Orthorhombic CaSnPbTe3 from first principles

This crystal was modelled from CaPb2Te3 (Immm) by replacing 50% of the Pb by Sn in an ordered pattern.

How was it computed?
We optimised the atoms and lattice with plane-wave r2SCAN in our DFT code, keeping the symmetry. We then ran the hybrid HSE06 (VASP) on the result. For comparison we relaxed it with PBEsol (our DFT code).

Computing times, on virtual CPUs of a shared AMD EPYC server
Method | k-points | One run
r2SCAN (our DFT code) | 5×5×5 | 71 s on 1 CPU
PBEsol (our DFT code) | 5×5×5 | 44 s on 1 CPU
r2SCAN+SOC (our DFT code) | 5×5×5 | 1.8 min on 1 CPU
SCAN+rVV10 (VASP) | 5×5×5 | not given
r2SCANh (VASP) | 3×3×3 | not given
HSE06 (VASP) | 3×3×3 | not given
One run is the wall time to compute the 6-atom cell from scratch, at fixed geometry with those k-points, plus any analysis of its bands, orbitals and charges, which differs between methods.

Spin-orbit coupling is left out of the properties listed below, though the crystal holds Pb and Te.

What does the calculation predict?
Property | r2SCAN | HSE06 | PBEsol
Band gap (eV) | 1.12 | 1.29 | 0.80
Formation energy (eV/atom) | −0.880 | n/a | −0.756
Volume per atom (Å³) | 33.49 | n/a | 32.16
Bulk modulus (GPa) | n/a | n/a | 44
Harmonic-mean electron mass (m_e) | 0.144 | n/a | 0.134
Harmonic-mean hole mass (m_e) | n/a | n/a | 0.13

In r2SCAN the gap is indirect; the valence edge is mainly Te p.

What is known of its stability?
At 0 K, r2SCAN finds it unstable, with imaginary vibration at the zone centre (down to 29i cm⁻¹), though PBEsol finds no imaginary vibration at the zone centre.

Where are the atoms?
data_CaSnPbTe3
_symmetry_space_group_name_H-M 'Imm2'
_symmetry_Int_Tables_number 44
_cell_length_a 4.559
_cell_length_b 6.428
_cell_length_c 13.716
_cell_angle_alpha 90
_cell_angle_beta 90
_cell_angle_gamma 90
loop_
_atom_site_label
_atom_site_fract_x
_atom_site_fract_y
_atom_site_fract_z
Ca1 0 0 0.0009
Te1 0.5 0 0.4953
Te2 0.5 0 0.1658
Te3 0 0.5 0.3372
Sn1 0 0 0.334
Pb1 0 0 0.6666

Ca has 6 Te at 3.20 to 3.21 Å; Sn has 6 Te at 3.18 to 3.24 Å.